Relaxed structures: Ga4PAsSb2

One point defect at a time was put into Ga4PAsSb2: As vacancy; Ga-on-Sb antisite (site 1 of 2); Sb vacancy (site 2 of 2). The perfect cell has 32 atoms. Its lattice was held, and the atoms relaxed.

Ga4PAsSb2 (P1), relaxed in r2SCAN:
32
Lattice="-6.8744 -6.2057 -0.0043 -5.625 2.0686 -7.0619 1.2494 -8.2743 -7.0576" pbc="T T T"
Sb -10.616 -10.343 -12.776
Ga -8.014 -10.343 -12.283
P -7.497 -8.274 -11.032
Ga -5.174 -8.274 -10.616
Ga -5.174 -4.137 -10.616
Sb -4.373 -10.342 -9.289
Sb -4.373 -6.205 -9.289
Sb -4.373 -2.068 -9.289
Ga -8.628 -8.274 -8.863
Ga -1.753 -6.206 -8.858
Ga -8.628 -4.137 -8.863
As -8.117 -10.343 -7.504
As -1.242 -8.274 -7.499
As -8.117 -6.206 -7.504
As -8.117 -2.069 -7.504
Ga -5.705 -10.343 -7.081
Ga 1.169 -8.275 -7.077
Ga -5.705 -6.206 -7.081
Ga -5.705 -2.069 -7.081
Sb -4.991 -8.275 -5.714
Sb -4.991 -4.138 -5.714
Sb -4.991 -0.001 -5.714
Ga -2.389 -8.274 -5.221
Ga -9.264 -6.206 -5.225
Ga -2.389 -4.137 -5.221
P -1.873 -6.206 -3.97
P -8.747 -4.137 -3.975
P -1.873 -2.069 -3.97
Ga -6.423 -8.274 -3.558
Ga -6.423 -4.137 -3.558
Sb -5.623 -6.205 -2.231
Ga -3.003 -2.068 -1.801

Ga4PAsSb2 (P1), relaxed in PBEsol:
32
Lattice="-6.8564 -6.1863 -0.0047 -5.6107 2.0621 -7.041 1.2457 -8.2484 -7.0363" pbc="T T T"
Sb -10.586 -10.311 -12.735
Ga -7.991 -10.31 -12.243
P -7.484 -8.248 -11.001
Ga -5.167 -8.248 -10.585
Ga -5.167 -4.124 -10.585
Sb -4.358 -10.31 -9.262
Sb -4.358 -6.186 -9.262
Sb -4.358 -2.062 -9.262
Ga -8.602 -8.248 -8.838
Ga -1.745 -6.186 -8.833
Ga -8.602 -4.124 -8.838
As -8.1 -10.311 -7.481
As -1.244 -8.248 -7.476
As -8.1 -6.186 -7.481
As -8.1 -2.062 -7.481
Ga -5.692 -10.311 -7.062
Ga 1.165 -8.249 -7.057
Ga -5.692 -6.187 -7.062
Ga -5.692 -2.063 -7.062
Sb -4.975 -8.249 -5.694
Sb -4.975 -4.125 -5.694
Sb -4.975 0 -5.694
Ga -2.38 -8.248 -5.202
Ga -9.237 -6.186 -5.207
Ga -2.38 -4.124 -5.202
P -1.873 -6.186 -3.96
P -8.729 -4.124 -3.965
P -1.873 -2.062 -3.96
Ga -6.412 -8.248 -3.548
Ga -6.412 -4.124 -3.548
Sb -5.603 -6.186 -2.226
Ga -2.991 -2.062 -1.797

A neutral As vacancy in Ga4PAsSb2 (P1), 32-atom cell, relaxed in r2SCAN:
31
Lattice="-6.8744 -6.2057 -0.0043 -5.625 2.0686 -7.0619 1.2494 -8.2743 -7.0576" pbc="T T T"
Sb -10.483 -10.337 -12.678
Ga -7.829 -10.344 -12.243
P -7.459 -8.275 -10.965
Ga -5.104 -8.315 -10.701
Ga -5.132 -4.064 -10.518
Sb -4.233 -10.349 -9.295
Sb -4.286 -6.236 -9.31
Sb -4.444 -2.075 -8.874
Ga -8.592 -8.277 -8.79
Ga -1.656 -6.205 -8.831
Ga -8.438 -4.134 -8.849
As -8.025 -10.35 -7.485
As -1.149 -8.258 -7.492
As -8.027 -6.22 -7.493
Ga -8.163 -2.068 -7.503
Ga -5.617 -10.36 -7.08
Ga -5.615 2.058 -7.054
Ga -5.624 -6.177 -7.045
Sb -4.963 -3.844 -5.949
Sb -4.972 -0.278 -5.933
Sb -4.902 -8.29 -5.629
Ga -9.235 -6.211 -5.254
Ga -2.277 -8.291 -5.212
Ga -2.363 -4.112 -5.237
P -1.81 -6.207 -3.999
P -1.79 -2.046 -3.991
P -8.687 -4.16 -3.946
Ga -6.34 -4.111 -3.651
Ga -6.372 -8.323 -3.439
Sb -5.479 -6.17 -2.241
Ga -2.811 -2.072 -1.791

A neutral As vacancy in Ga4PAsSb2 (P1), 32-atom cell, relaxed in PBEsol:
31
Lattice="-6.8564 -6.1863 -0.0047 -5.6107 2.0621 -7.041 1.2457 -8.2484 -7.0363" pbc="T T T"
Sb -10.435 -10.312 -12.644
Ga -7.782 -10.313 -12.205
P -7.449 -8.25 -10.925
Ga -5.094 -8.287 -10.668
Ga -5.12 -4.025 -10.498
Sb -4.205 -10.328 -9.271
Sb -4.286 -6.205 -9.283
Ga -8.594 -8.249 -8.766
Ga -1.662 -6.185 -8.804
Ga -8.394 -4.111 -8.824
Sb -4.471 -2.064 -8.806
As -8.015 -10.316 -7.464
As -1.147 -8.236 -7.471
As -8.018 -6.198 -7.469
Ga -8.019 -2.063 -7.454
Ga -5.603 -10.332 -7.064
Ga -5.616 -6.142 -7.01
Ga -5.595 2.036 -7.025
Sb -4.984 -3.771 -5.954
Sb -4.992 -0.337 -5.937
Sb -4.887 -8.261 -5.614
Ga -2.267 -8.269 -5.196
Ga -9.235 -6.195 -5.242
Ga -2.379 -4.091 -5.226
P -1.812 -6.18 -4.001
P -1.789 -2.037 -3.986
P -8.68 -4.156 -3.936
Ga -6.332 -4.115 -3.646
Ga -6.353 -8.308 -3.429
Sb -5.445 -6.151 -2.227
Ga -2.783 -2.077 -1.785

A neutral Ga-on-Sb antisite (site 1 of 2) in Ga4PAsSb2 (P1), 32-atom cell, relaxed in r2SCAN:
32
Lattice="-6.8744 -6.2057 -0.0043 -5.625 2.0686 -7.0619 1.2494 -8.2743 -7.0576" pbc="T T T"
Sb -10.626 -10.361 -12.693
Ga -8.005 -10.356 -12.271
P -7.509 -8.276 -11.026
Ga -5.211 -8.123 -10.501
Ga -5.215 -4.289 -10.495
Sb -4.363 -10.311 -9.304
Ga -4.267 -6.216 -9.297
Sb -4.381 -2.103 -9.3
Ga -8.632 -8.287 -8.854
Ga -1.879 -6.209 -8.889
Ga -8.632 -4.141 -8.87
As -8.099 -10.363 -7.514
As -1.23 -8.257 -7.498
As -8.125 -6.207 -7.514
As -8.127 -2.066 -7.503
Ga -5.688 -6.193 -7.287
Ga -5.703 -10.361 -7.068
Ga -5.717 -2.046 -7.065
Ga 1.165 -8.278 -7.048
Sb -4.979 -8.234 -5.775
Sb -4.97 -4.168 -5.77
Sb -4.996 0.012 -5.635
Ga -2.384 -8.281 -5.229
Ga -9.248 -6.189 -5.219
Ga -2.365 -4.134 -5.244
P -1.881 -6.21 -3.972
P -8.728 -4.136 -3.968
P -1.871 -2.068 -3.974
Ga -6.423 -8.273 -3.596
Ga -6.416 -4.137 -3.595
Sb -5.626 -6.203 -2.221
Ga -2.99 -2.049 -1.785

A neutral Ga-on-Sb antisite (site 1 of 2) in Ga4PAsSb2 (P1), 32-atom cell, relaxed in PBEsol:
32
Lattice="-6.8564 -6.1863 -0.0047 -5.6107 2.0621 -7.041 1.2457 -8.2484 -7.0363" pbc="T T T"
Sb -10.601 -10.325 -12.644
Ga -7.985 -10.324 -12.232
P -7.499 -8.249 -10.995
Ga -5.212 -8.085 -10.454
Ga -5.212 -4.282 -10.456
Sb -4.347 -10.276 -9.287
Ga -4.235 -6.19 -9.274
Sb -4.371 -2.098 -9.274
Ga -1.854 -6.189 -8.861
Ga -8.613 -8.262 -8.83
Ga -8.61 -4.128 -8.845
As -8.075 -10.332 -7.494
As -1.227 -8.229 -7.475
As -8.112 -6.189 -7.491
As -8.111 -2.06 -7.48
Ga -5.676 -6.18 -7.287
Ga -5.68 -10.33 -7.051
Ga 1.166 -8.254 -7.019
Ga -5.703 -2.038 -7.04
Sb -4.965 -8.202 -5.76
Sb -4.955 -4.166 -5.76
Sb -4.986 0.01 -5.601
Ga -2.379 -8.253 -5.211
Ga -9.224 -6.172 -5.199
Ga -2.357 -4.121 -5.228
P -1.884 -6.189 -3.963
P -8.708 -4.123 -3.957
P -1.871 -2.063 -3.964
Ga -6.408 -8.248 -3.587
Ga -6.398 -4.126 -3.59
Sb -5.611 -6.184 -2.213
Ga -2.979 -2.042 -1.782

A neutral Sb vacancy (site 2 of 2) in Ga4PAsSb2 (P1), 32-atom cell, relaxed in r2SCAN:
31
Lattice="-6.8744 -6.2057 -0.0043 -5.625 2.0686 -7.0619 1.2494 -8.2743 -7.0576" pbc="T T T"
Sb -10.666 -10.35 -12.748
Ga -8.066 -10.351 -12.298
P -7.518 -8.272 -11.007
Ga -5.185 -8.201 -10.495
Ga -5.156 -4.139 -10.516
Sb -4.378 -10.512 -9.541
Sb -4.437 -6.149 -9.007
Sb -4.473 -2.135 -8.975
Ga -1.74 -6.23 -8.913
Ga -8.674 -8.236 -8.848
Ga -8.72 -4.115 -8.848
As -8.077 -10.345 -7.554
As -1.252 -8.294 -7.542
As -8.121 -6.167 -7.497
As -8.141 -2.079 -7.479
Ga -5.627 -10.386 -7.218
Ga -5.775 -5.895 -6.614
Ga -5.818 -2.355 -6.605
Sb -5.013 -8.304 -5.708
Sb -5.071 0.033 -5.693
Ga -9.333 -6.164 -5.283
Ga -2.398 -8.297 -5.241
Ga -1.926 -4.149 -5.164
Ga -6.247 -4.124 -4.483
P -8.691 -4.134 -4.073
P -1.86 -2.063 -3.98
P -1.876 -6.224 -3.948
Ga -6.381 -8.36 -3.452
Sb -5.659 -6.034 -2.483
Ga -3.042 -2.104 -1.825
Ga -6.941 -6.175 -0.172

A neutral Sb vacancy (site 2 of 2) in Ga4PAsSb2 (P1), 32-atom cell, relaxed in PBEsol:
31
Lattice="-6.8564 -6.1863 -0.0047 -5.6107 2.0621 -7.041 1.2457 -8.2484 -7.0363" pbc="T T T"
Sb -10.635 -10.319 -12.707
Ga -8.037 -10.319 -12.262
P -7.502 -8.249 -10.98
Ga -5.175 -8.178 -10.46
Ga -5.152 -4.124 -10.484
Sb -4.365 -10.494 -9.518
Sb -4.425 -6.13 -8.971
Ga -1.732 -6.21 -8.892
Sb -4.462 -2.127 -8.939
Ga -8.648 -8.21 -8.829
Ga -8.699 -4.103 -8.824
As -8.062 -10.312 -7.538
As -1.258 -8.269 -7.518
As -8.092 -6.146 -7.478
As -8.109 -2.076 -7.458
Ga -5.616 -10.351 -7.2
Ga -5.752 -5.836 -6.586
Ga -5.792 -2.383 -6.571
Sb -5.005 -8.263 -5.697
Sb -5.058 0.023 -5.677
Ga -9.303 -6.148 -5.267
Ga -2.394 -8.27 -5.221
Ga -1.929 -4.136 -5.15
Ga -6.234 -4.11 -4.46
P -8.665 -4.123 -4.059
P -1.861 -2.049 -3.969
P -1.88 -6.209 -3.935
Ga -6.372 -8.335 -3.445
Sb -5.647 -6.002 -2.486
Ga -3.029 -2.098 -1.822
Ga -6.927 -6.159 -0.178
